Crystal record: PtNi5 (C2/m)

The starting structure is that of Ni (Fm-3m), with 1/6 of the Ni replaced by Pt in one ordered arrangement.

Method
The geometry is from PBE (420 eV cutoff) under symmetry constraints. Single-point runs followed with r2SCAN. Values from the machine-learned potential MACE-MPA-0 follow a separate relaxation.

Computing times, on virtual CPUs of a shared Intel Xeon (Granite Rapids) server
Method | k-points | One run
PBE | 10×10×9 | 2 min on 6 CPUs
r2SCAN | 10×10×9 | 6.6 min on 6 CPUs
MACE-MPA-0 | n/a | under 1 s on 1 CPU
One run is the wall time to compute the 6-atom cell from scratch, at fixed geometry with those k-points, plus any analysis of its bands, orbitals and charges, which differs between methods.

The density of states is a broadened average over interpolated bands, and can be 20% or more from the value at the Fermi level itself. The spins were started parallel, and another order may lie lower.

Structure
data_PtNi5
_symmetry_space_group_name_H-M 'C2/m'
_symmetry_Int_Tables_number 12
_cell_length_a 4.428
_cell_length_b 7.676
_cell_length_c 4.416
_cell_angle_alpha 90
_cell_angle_beta 109.37
_cell_angle_gamma 90
loop_
_atom_site_label
_atom_site_fract_x
_atom_site_fract_y
_atom_site_fract_z
Ni1 0 0.1664 0
Ni2 0 0.3287 0.5
Ni3 0 0 0.5
Pt1 0 0.5 0

Properties
Property | PBE | MACE-MPA-0 | r2SCAN
Formation energy (eV/atom) | −0.041 | −0.039 | n/a
Spin moment per atom (μB) | 0.61 | n/a | 0.70
Volume per atom (Å³) | 11.80 | 11.82 | n/a
Bulk modulus (GPa) | n/a | 218 | n/a
Density of states at E_F (states/eV per atom) | 1.65 | n/a | 0.83

It has no band gap in PBE, and the states at the Fermi level are mainly Ni d.

Stability
At 0 K, MACE-MPA-0 finds no imaginary vibration in a supercell of 48 atoms.